Relaxed structures: NiAgCu2

Films of NiAgCu2 with (010) faces were cut to different thicknesses. Each has the bulk's composition, and bare surfaces. Indices refer to the conventional cell of the ordered crystal (P21/m). On the hexagonal axes of the simpler crystal in which Ni and Cu aren't told apart, (010) is of the type {11-20}. The in-plane lattice was held at the bulk's, and all atoms relaxed.

The (010) surface of NiAgCu2 (P21/m), 4.0 Å film, relaxed in PBEsol:
12
Lattice="8.4932 -0.0015 0 -0.8284 4.4678 0 0 0 15.6391" pbc="T T F"
Ag -0.196 1.164 6.353
Cu 3.622 3.301 6.645
Cu 1.414 4.442 6.625
Ni 5.831 2.25 6.7
Cu 6.292 0.039 7.82
Cu 4.036 1.083 7.82
Ni 1.795 2.188 7.82
Ag -0.621 3.39 7.82
Ni 5.831 2.25 8.939
Cu 3.622 3.301 8.994
Cu 1.414 4.442 9.014
Ag -0.196 1.164 9.286

The (010) surface of NiAgCu2 (P21/m), 5.3 Å film, relaxed in PBEsol:
16
Lattice="8.4932 -0.0015 0 -0.8284 4.4678 0 0 0 16.9587" pbc="T T F"
Ag -0.158 1.148 6.313
Cu 3.612 3.297 6.718
Cu 1.43 4.45 6.72
Ni 5.827 2.244 6.754
Cu 6.294 0.035 7.749
Ag -0.613 3.356 7.73
Cu 4.043 1.104 7.812
Ni 1.803 2.192 7.856
Ni 5.862 2.274 9.103
Cu 3.621 3.363 9.146
Ag 8.278 1.11 9.228
Cu 1.371 4.431 9.209
Cu 6.235 0.016 10.239
Cu 4.053 1.17 10.24
Ni 1.838 2.222 10.205
Ag 7.823 3.318 10.646

The (010) surface of NiAgCu2 (P21/m), 6.6 Å film, relaxed in PBEsol:
20
Lattice="8.4932 -0.0015 0 -0.8284 4.4678 0 0 0 18.2782" pbc="T T F"
Ag -0.167 1.169 6.271
Cu 2.273 0.009 6.69
Cu 3.618 3.299 6.733
Ni 5.81 2.22 6.805
Ag -0.622 3.386 7.677
Cu 6.278 0.017 7.831
Cu 4.035 1.093 7.879
Ni 1.799 2.203 7.861
Ag 8.269 1.151 9.139
Ni 5.853 2.257 9.139
Cu 3.613 3.311 9.139
Cu 1.376 4.431 9.139
Cu 6.278 0.017 10.447
Cu 4.035 1.093 10.399
Ni 1.799 2.203 10.417
Ag -0.622 3.386 10.602
Ni 5.81 2.22 11.473
Cu 3.618 3.299 11.545
Cu 2.273 0.009 11.589
Ag -0.167 1.169 12.007

The (010) surface of NiAgCu2 (P21/m), 7.9 Å film, relaxed in PBEsol:
24
Lattice="8.4932 -0.0015 0 -0.8284 4.4678 0 0 0 19.5978" pbc="T T F"
Ag -0.131 1.157 6.246
Cu 2.294 0.019 6.738
Ni 5.818 2.193 6.806
Cu 3.628 3.285 6.763
Ag -0.609 3.363 7.64
Cu 5.46 4.465 7.827
Cu 4.051 1.093 7.922
Ni 1.818 2.214 7.906
Ag -0.207 1.124 9.091
Ni 5.856 2.258 9.16
Cu 3.62 3.326 9.187
Cu 1.393 4.439 9.202
Cu 6.272 0.027 10.395
Cu 4.045 1.14 10.411
Ni 1.809 2.209 10.438
Ag 7.872 3.342 10.507
Ni 5.847 2.252 11.692
Cu 3.613 3.373 11.676
Cu 2.204 0.001 11.771
Ag 8.274 1.103 11.958
Cu 4.037 1.181 12.835
Ni 1.846 2.274 12.792
Cu 5.37 4.447 12.86
Ag 7.795 3.31 13.352
